Relaxed structures: Ca3PtGa3Sn2

One point defect at a time was put into Ca3PtGa3Sn2: Sn-on-Ga antisite; Sn vacancy. The perfect cell has 27 atoms. Its lattice was held, and the atoms relaxed.

Ca3PtGa3Sn2 (P31m), relaxed in r2SCAN:
{"group": "P31m", "cell": {"a": 7.262, "c": 4.431}, "sites": [["Ca", "3c", 0, 0.4046, 0.9998], ["Ga", "3c", 0, 0.7776, 0.5002], ["Pt", "1a", 0, 0, 0.0004], ["Sn", "2b", "1/3", "2/3", 0.4998]]}

Ca3PtGa3Sn2 (P31m), relaxed in PBEsol:
{"group": "P31m", "cell": {"a": 7.203, "c": 4.39}, "sites": [["Ca", "3c", 0, 0.5941, 0.0002], ["Ga", "3c", 0, 0.2234, 0.4998], ["Pt", "1a", 0, 0, 0.9996], ["Sn", "2b", "1/3", "2/3", 0.5001]]}

A neutral Sn-on-Ga antisite in Ca3PtGa3Sn2 (P31m), 27-atom cell, relaxed in r2SCAN:
27
Lattice="7.2622 0 4.4306 -3.6311 6.2893 4.4306 -3.6311 -6.2893 4.4306" pbc="T T T"
Ga -0.782 -1.483 2.221
Ga 1.675 -0.064 2.221
Sn -0.838 1.451 2.203
Ca -2.132 -3.725 4.426
Ca 1.489 -2.58 4.433
Ca -2.946 0.008 4.404
Ca 4.292 -0.016 4.426
Ca 1.466 2.555 4.404
Ca -2.17 3.759 4.431
Pt 0.023 -0.041 4.462
Sn -3.62 -1.999 6.641
Ga -0.799 -1.404 6.646
Ga 1.615 -0.01 6.646
Sn -3.609 2.062 6.645
Sn 3.541 2.135 6.641
Sn 0.019 4.156 6.645
Sn 0.005 -4.195 6.656
Sn 3.631 -2.102 6.656
Ga -0.798 1.382 6.66
Ca 1.45 -2.512 8.86
Ca -2.939 0.005 8.895
Pt -0.006 0.01 8.859
Ca 1.465 2.547 8.895
Ga -0.821 -1.373 11.07
Ga 1.599 0.025 11.07
Ga -0.818 1.417 11.073
Pt 0.006 -0.011 13.253

A neutral Sn-on-Ga antisite in Ca3PtGa3Sn2 (P31m), 27-atom cell, relaxed in PBEsol:
27
Lattice="7.203 0 4.3903 -3.6015 6.238 4.3903 -3.6015 -6.238 4.3903" pbc="T T T"
Ga -0.777 -1.474 2.199
Ga 1.665 -0.064 2.199
Sn -0.835 1.447 2.183
Ca -2.111 -3.687 4.387
Ca 1.483 -2.569 4.394
Ca -2.929 0.011 4.36
Pt 0.025 -0.043 4.417
Ca 4.248 -0.015 4.387
Ca 1.454 2.542 4.36
Ca -2.147 3.719 4.388
Sn 0.004 -4.161 6.597
Sn 3.602 -2.084 6.597
Sn -3.587 -1.975 6.579
Ga -0.794 -1.4 6.588
Ga 1.61 -0.013 6.588
Ga -0.794 1.376 6.594
Sn -3.578 2.043 6.585
Sn 3.504 2.119 6.579
Sn 0.02 4.12 6.585
Ca 1.442 -2.498 8.782
Ca -2.923 0.006 8.817
Pt -0.006 0.01 8.779
Ca 1.456 2.534 8.817
Ga -0.819 -1.367 10.969
Ga 1.593 0.026 10.969
Ga -0.815 1.412 10.975
Pt 0.008 -0.014 13.137

A neutral Sn vacancy in Ca3PtGa3Sn2 (P31m), 27-atom cell, relaxed in r2SCAN:
{"group": "R3", "cell": {"a": 12.579, "c": 13.292}, "sites": [["Ca", "9b", 0.0611, 0.8646, 0.012], ["Ca", "9b", 0.0629, 0.8651, 0.3218], ["Ca", "9b", 0.0652, 0.8695, 0.6663], ["Ga", "9b", 0.143, 0.4024, 0.834], ["Ga", "9b", 0.1483, 0.4091, 0.5005], ["Ga", "9b", 0.1502, 0.4106, 0.1653], ["Pt", "9b", 0.002, 0.3342, 0.0001], ["Sn", "3a", 0, 0, 0.4915], ["Sn", "3a", 0, 0, 0.8416], ["Sn", "9b", 0.0112, 0.6742, 0.5]]}

A neutral Sn vacancy in Ca3PtGa3Sn2 (P31m), 27-atom cell, relaxed in PBEsol:
{"group": "R3", "cell": {"a": 12.476, "c": 13.171}, "sites": [["Ca", "9b", 0.0601, 0.8646, 0.0122], ["Ca", "9b", 0.0621, 0.8653, 0.3216], ["Ca", "9b", 0.0644, 0.8692, 0.6663], ["Ga", "9b", 0.1457, 0.4041, 0.8339], ["Ga", "9b", 0.148, 0.4094, 0.5004], ["Ga", "9b", 0.1506, 0.4105, 0.1656], ["Pt", "9b", 0.0021, 0.334, 0.0001], ["Sn", "3a", 0, 0, 0.4919], ["Sn", "3a", 0, 0, 0.8412], ["Sn", "9b", 0.0113, 0.6743, 0.4999]]}
